Computed properties of CoAgRu2 (P6/mmm)

CoAgRu2 was built from CoAgCu2 (P6/mmm; itself made from NiIn by substitution) by replacing Cu by Ru.

Method
VASP relaxed the cell in PBE, with PBE PAW potentials (Co, Ru_pv, Ag), a 500 eV cutoff, Gaussian smearing of 0.1 eV. A copy was also relaxed with the machine-learned potential MACE-MPA-0 and r2SCAN (VASP).

Computing times, on virtual CPUs of a shared server
Method | k-points | One run
PBE (VASP) | 7×7×4 | 2.5 min on 16 CPUs
r2SCAN (VASP) | 7×7×4 | 8.4 min on 16 CPUs
MACE-MPA-0 | n/a | under 1 s on 1 CPU
One run is the wall time to compute the 12-atom cell from scratch, at fixed geometry with those k-points, plus any analysis of its bands, orbitals and charges, which differs between methods.

A machine-learned potential finds that this structure, once disturbed, distorts and gains at least 703 meV per atom. Bulk CoAgRu2 was computed with parallel spins. At its relaxed geometry under PBE, one antiparallel start ends about 105 meV per magnetic atom higher, and no other order was tried.

Structure
The crystal is hexagonal (P6/mmm). Its primitive cell in extended XYZ format, in Å:
12
Lattice="5.2127 0 0 -2.6063 4.5143 0 0 0 8.6419" pbc="T T T"
Co -1.303 2.257 0
Co 1.303 2.257 0
Co 2.606 0 0
Ru 2.606 1.505 1.926
Ru 0 3.01 1.926
Ru 0 0 0
Ru 2.606 1.505 6.716
Ru 0 3.01 6.716
Ru 0 0 4.321
Ag -1.303 2.257 4.321
Ag 1.303 2.257 4.321
Ag 2.606 0 4.321

Properties
Formation energy (eV/atom): PBE gives 1.132, MACE-MPA-0 gives 1.146
Spin moment per atom (μB): PBE gives 1.16, r2SCAN gives 1.63
Volume per atom (Å³): PBE gives 16.95, MACE-MPA-0 gives 17.03
Bulk modulus (GPa): MACE-MPA-0 gives 131

It has no band gap in PBE, and the states at the Fermi level are mainly Ru d and Co d.

Stability
At 0 K, MACE-MPA-0 finds it unstable, with imaginary vibration at the zone centre (down to 151i cm⁻¹). In PBE it is unstable against its elements.